Relaxed structures: WNi6Ga

In WNi6Ga, one Ga atom in 4 was replaced by Al, Si or In. All runs used one cell of 32 atoms, in which the atoms and the lattice relaxed.

WNi6Ga (P4/mmm), relaxed in r2SCAN+SOC:
{"group": "P4/mmm", "cell": {"a": 3.57, "c": 7.116}, "sites": [["Ga", "1b", 0, 0, 0.5], ["Ni", "1c", 0.5, 0.5, 0], ["Ni", "1d", 0.5, 0.5, 0.5], ["Ni", "4i", 0, 0.5, 0.2485], ["W", "1a", 0, 0, 0]]}

WNi6Ga (P4/mmm), relaxed in HSE06:
{"group": "P4/mmm", "cell": {"a": 3.563, "c": 7.13}, "sites": [["Ga", "1b", 0, 0, 0.5], ["Ni", "1c", 0.5, 0.5, 0], ["Ni", "1d", 0.5, 0.5, 0.5], ["Ni", "4i", 0, 0.5, 0.2467], ["W", "1a", 0, 0, 0]]}

Al substituting for Ga in WNi6Ga (P4/mmm), 1 in 4, relaxed in r2SCAN:
{"group": "I4/mmm", "cell": {"a": 7.139, "c": 14.223}, "sites": [["Al", "2a", 0, 0, 0], ["Ga", "2b", 0, 0, 0.5], ["Ga", "4c", 0, 0.5, 0], ["Ni", "8f", 0.25, 0.25, 0.25], ["Ni", "8h", 0.2495, 0.2495, 0], ["Ni", "16n", 0, 0.2497, 0.1254], ["Ni", "16n", 0, 0.2501, 0.3742], ["W", "4d", 0, 0.5, 0.25], ["W", "4e", 0, 0, 0.2494]]}

Al substituting for Ga in WNi6Ga (P4/mmm), 1 in 4, relaxed in PBEsol:
{"group": "I4/mmm", "cell": {"a": 7.122, "c": 14.198}, "sites": [["Al", "2a", 0, 0, 0], ["Ga", "2b", 0, 0, 0.5], ["Ga", "4c", 0, 0.5, 0], ["Ni", "8f", 0.25, 0.25, 0.25], ["Ni", "8h", 0.2496, 0.2496, 0], ["Ni", "16n", 0, 0.2498, 0.1255], ["Ni", "16n", 0, 0.25, 0.3741], ["W", "4d", 0, 0.5, 0.25], ["W", "4e", 0, 0, 0.2494]]}

Al substituting for Ga in WNi6Ga (P4/mmm), 1 in 4, relaxed in r2SCAN+SOC:
{"group": "I4/mmm", "cell": {"a": 7.138, "c": 14.225}, "sites": [["Al", "2a", 0, 0, 0], ["Ga", "2b", 0, 0, 0.5], ["Ga", "4c", 0, 0.5, 0], ["Ni", "8f", 0.25, 0.25, 0.25], ["Ni", "8h", 0.2495, 0.2495, 0], ["Ni", "16n", 0, 0.2497, 0.1254], ["Ni", "16n", 0, 0.2501, 0.3742], ["W", "4d", 0, 0.5, 0.25], ["W", "4e", 0, 0, 0.2494]]}

Al substituting for Ga in WNi6Ga (P4/mmm), 1 in 4, relaxed in HSE06:
{"group": "I4/mmm", "cell": {"a": 7.123, "c": 14.252}, "sites": [["Al", "2a", 0, 0, 0], ["Ga", "2b", 0, 0, 0.5], ["Ga", "4c", 0, 0.5, 0], ["Ni", "8f", 0.25, 0.25, 0.25], ["Ni", "8h", 0.2489, 0.2489, 0], ["Ni", "16n", 0, 0.2494, 0.1262], ["Ni", "16n", 0, 0.2503, 0.3734], ["W", "4d", 0, 0.5, 0.25], ["W", "4e", 0, 0, 0.2495]]}

Si substituting for Ga in WNi6Ga (P4/mmm), 1 in 4, relaxed in r2SCAN:
{"group": "I4/mmm", "cell": {"a": 7.124, "c": 14.207}, "sites": [["Ga", "2b", 0, 0, 0.5], ["Ga", "4c", 0, 0.5, 0], ["Ni", "8f", 0.25, 0.25, 0.25], ["Ni", "8h", 0.2449, 0.2449, 0], ["Ni", "16n", 0, 0.247, 0.125], ["Ni", "16n", 0, 0.2505, 0.3752], ["Si", "2a", 0, 0, 0], ["W", "4d", 0, 0.5, 0.25], ["W", "4e", 0, 0, 0.2513]]}

Si substituting for Ga in WNi6Ga (P4/mmm), 1 in 4, relaxed in PBEsol:
{"group": "I4/mmm", "cell": {"a": 7.108, "c": 14.183}, "sites": [["Ga", "2b", 0, 0, 0.5], ["Ga", "4c", 0, 0.5, 0], ["Ni", "8f", 0.25, 0.25, 0.25], ["Ni", "8h", 0.245, 0.245, 0], ["Ni", "16n", 0, 0.2471, 0.1252], ["Ni", "16n", 0, 0.2505, 0.375], ["Si", "2a", 0, 0, 0], ["W", "4d", 0, 0.5, 0.25], ["W", "4e", 0, 0, 0.2513]]}

Si substituting for Ga in WNi6Ga (P4/mmm), 1 in 4, relaxed in r2SCAN+SOC:
{"group": "I4/mmm", "cell": {"a": 7.124, "c": 14.209}, "sites": [["Ga", "2b", 0, 0, 0.5], ["Ga", "4c", 0, 0.5, 0], ["Ni", "8f", 0.25, 0.25, 0.25], ["Ni", "8h", 0.2449, 0.2449, 0], ["Ni", "16n", 0, 0.247, 0.125], ["Ni", "16n", 0, 0.2505, 0.3751], ["Si", "2a", 0, 0, 0], ["W", "4d", 0, 0.5, 0.25], ["W", "4e", 0, 0, 0.2514]]}

Si substituting for Ga in WNi6Ga (P4/mmm), 1 in 4, relaxed in HSE06:
{"group": "I4/mmm", "cell": {"a": 7.106, "c": 14.248}, "sites": [["Ga", "2b", 0, 0, 0.5], ["Ga", "4c", 0, 0.5, 0], ["Ni", "8f", 0.25, 0.25, 0.25], ["Ni", "8h", 0.2442, 0.2442, 0], ["Ni", "16n", 0, 0.2469, 0.1261], ["Ni", "16n", 0, 0.2499, 0.3743], ["Si", "2a", 0, 0, 0], ["W", "4d", 0, 0.5, 0.25], ["W", "4e", 0, 0, 0.2513]]}

In substituting for Ga in WNi6Ga (P4/mmm), 1 in 4, relaxed in r2SCAN:
{"group": "I4/mmm", "cell": {"a": 7.172, "c": 14.348}, "sites": [["Ga", "2b", 0, 0, 0.5], ["Ga", "4c", 0, 0.5, 0], ["In", "2a", 0, 0, 0], ["Ni", "8f", 0.25, 0.25, 0.25], ["Ni", "8h", 0.2427, 0.2427, 0.5], ["Ni", "16n", 0, 0.2486, 0.3729], ["Ni", "16n", 0, 0.2555, 0.1281], ["W", "4d", 0, 0.5, 0.25], ["W", "4e", 0, 0, 0.2488]]}

In substituting for Ga in WNi6Ga (P4/mmm), 1 in 4, relaxed in PBEsol:
{"group": "I4/mmm", "cell": {"a": 7.153, "c": 14.318}, "sites": [["Ga", "2b", 0, 0, 0.5], ["Ga", "4c", 0, 0.5, 0], ["In", "2a", 0, 0, 0], ["Ni", "8f", 0.25, 0.25, 0.25], ["Ni", "8h", 0.243, 0.243, 0.5], ["Ni", "16n", 0, 0.2487, 0.3728], ["Ni", "16n", 0, 0.2553, 0.128], ["W", "4d", 0, 0.5, 0.25], ["W", "4e", 0, 0, 0.2489]]}

In substituting for Ga in WNi6Ga (P4/mmm), 1 in 4, relaxed in r2SCAN+SOC:
{"group": "I4/mmm", "cell": {"a": 7.171, "c": 14.35}, "sites": [["Ga", "2b", 0, 0, 0.5], ["Ga", "4c", 0, 0.5, 0], ["In", "2a", 0, 0, 0], ["Ni", "8f", 0.25, 0.25, 0.25], ["Ni", "8h", 0.2428, 0.2428, 0.5], ["Ni", "16n", 0, 0.2486, 0.3729], ["Ni", "16n", 0, 0.2555, 0.1281], ["W", "4d", 0, 0.5, 0.25], ["W", "4e", 0, 0, 0.2488]]}

In substituting for Ga in WNi6Ga (P4/mmm), 1 in 4, relaxed in HSE06:
{"group": "I4/mmm", "cell": {"a": 7.161, "c": 14.363}, "sites": [["Ga", "2b", 0, 0, 0.5], ["Ga", "4c", 0, 0.5, 0], ["In", "2a", 0, 0, 0], ["Ni", "8f", 0.25, 0.25, 0.25], ["Ni", "8h", 0.2425, 0.2425, 0.5], ["Ni", "16n", 0, 0.2488, 0.3719], ["Ni", "16n", 0, 0.2553, 0.1291], ["W", "4d", 0, 0.5, 0.25], ["W", "4e", 0, 0, 0.249]]}
